Computed properties of Hg8Te3Se2S3 (P4mm)

This crystal was modelled from In8Te3Se2S3 (P4mm; itself made from InTe by substitution) by replacing In by Hg.

Structure relaxed by PBE in the program VASP. Relaxed separately: the machine-learned potential SevenNet-0.

Computing times, on virtual CPUs of a shared server
Method | k-points | One run
PBE (VASP) | 8×8×1 | 3.7 min on 4 CPUs
SevenNet-0 | n/a | under 1 s on 1 CPU
One run is the wall time to compute the 16-atom cell from scratch, at fixed geometry with those k-points, plus any analysis of its bands, orbitals and charges, which differs between methods.

An atom moved by 3.0 Å as the cell relaxed, so its bonds may not be those that it was built with. A machine-learned potential finds that this structure, once disturbed, distorts and gains at least 186 meV per atom. The density of states is a broadened average over interpolated bands, and can be 20% or more from the value at the Fermi level itself. The formation energy's elemental references include the S8 molecule.

The crystal is tetragonal, P4mm (No. 99), with a = 3.843 Å, c = 39.149 Å. Its sites are S 1b (1/2, 1/2, 0.0933), 1b (1/2, 1/2, 0.3792), 1b (1/2, 1/2, 0.5196); Se 1b (1/2, 1/2, 0.8167), 1b (1/2, 1/2, 0.9471); Hg 1a (0, 0, 0.9457), 1a (0, 0, 0.0929), 1a (0, 0, 0.2596), 1a (0, 0, 0.3784), 1a (0, 0, 0.5516), 1a (0, 0, 0.6218), 1a (0, 0, 0.7275), 1a (0, 0, 0.8058); Te 1b (1/2, 1/2, 0.2436), 1b (1/2, 1/2, 0.4589), 1b (1/2, 1/2, 0.6583).

At 0 K, SevenNet-0 finds it unstable, with imaginary vibration at the zone centre (down to 46i cm⁻¹). In PBE it is unstable against its elements.

Formation energy (eV/atom): PBE gives 0.142, SevenNet-0 gives 0.092
Volume per atom (Å³): PBE gives 36.14, SevenNet-0 gives 35.20
Density of states within 0.4 eV of E_F (states/eV per atom): PBE gives 0.43

It has no band gap in PBE.